Relaxed structures: W3VS5Se3

One point defect at a time was put into W3VS5Se3: Se vacancy (site 1 of 3); V interstitial. The perfect cell has 36 atoms. Its lattice was held, and the atoms relaxed.

W3VS5Se3 (P3m1), spin-polarized, relaxed in rVV10:
{"group": "P3m1", "cell": {"a": 3.264, "c": 25.314}, "sites": [["S", "1a", 0, 0, 0.3135], ["S", "1a", 0, 0, 0.4373], ["S", "1b", "1/3", "2/3", 0.0689], ["S", "1b", "1/3", "2/3", 0.1927], ["S", "1b", "1/3", "2/3", 0.5572], ["Se", "1a", 0, 0, 0.8084], ["Se", "1a", 0, 0, 0.9451], ["Se", "1b", "1/3", "2/3", 0.6801], ["V", "1a", 0, 0, 0.6138], ["W", "1a", 0, 0, 0.1308], ["W", "1b", "1/3", "2/3", 0.3754], ["W", "1b", "1/3", "2/3", 0.8767]]}

A neutral Se vacancy (site 1 of 3) in W3VS5Se3 (P3m1), 36-atom cell, spin-polarized, relaxed in rVV10:
{"group": "P31m", "cell": {"a": 5.653, "c": 25.314}, "sites": [["S", "1a", 0, 0, 0.0664], ["S", "1a", 0, 0, 0.1903], ["S", "1a", 0, 0, 0.6287], ["S", "2b", "1/3", "2/3", 0.0664], ["S", "2b", "1/3", "2/3", 0.1902], ["S", "2b", "1/3", "2/3", 0.5522], ["S", "3c", 0, 0.3327, 0.4344], ["S", "3c", 0, 0.3335, 0.3106], ["Se", "2b", "1/3", "2/3", 0.6831], ["Se", "3c", 0, 0.3322, 0.8066], ["Se", "3c", 0, 0.3338, 0.9432], ["V", "3c", 0, 0.3971, 0.6132], ["W", "1a", 0, 0, 0.3724], ["W", "1a", 0, 0, 0.8751], ["W", "2b", "1/3", "2/3", 0.3725], ["W", "2b", "1/3", "2/3", 0.8747], ["W", "3c", 0, 0.3333, 0.1283]]}

A neutral Se vacancy (site 1 of 3) in W3VS5Se3 (P3m1), 36-atom cell, spin-polarized, relaxed in r2SCAN+D3(BJ):
{"group": "P31m", "cell": {"a": 5.57, "c": 25.155}, "sites": [["S", "1a", 0, 0, 0.0666], ["S", "1a", 0, 0, 0.1894], ["S", "1a", 0, 0, 0.6271], ["S", "2b", "1/3", "2/3", 0.0666], ["S", "2b", "1/3", "2/3", 0.1894], ["S", "2b", "1/3", "2/3", 0.5529], ["S", "3c", 0, 0.3327, 0.4337], ["S", "3c", 0, 0.3336, 0.311], ["Se", "2b", "1/3", "2/3", 0.6831], ["Se", "3c", 0, 0.3324, 0.8077], ["Se", "3c", 0, 0.3337, 0.9424], ["V", "3c", 0, 0.4002, 0.614], ["W", "1a", 0, 0, 0.3722], ["W", "1a", 0, 0, 0.8753], ["W", "2b", "1/3", "2/3", 0.3724], ["W", "2b", "1/3", "2/3", 0.875], ["W", "3c", 0, 0.3333, 0.128]]}
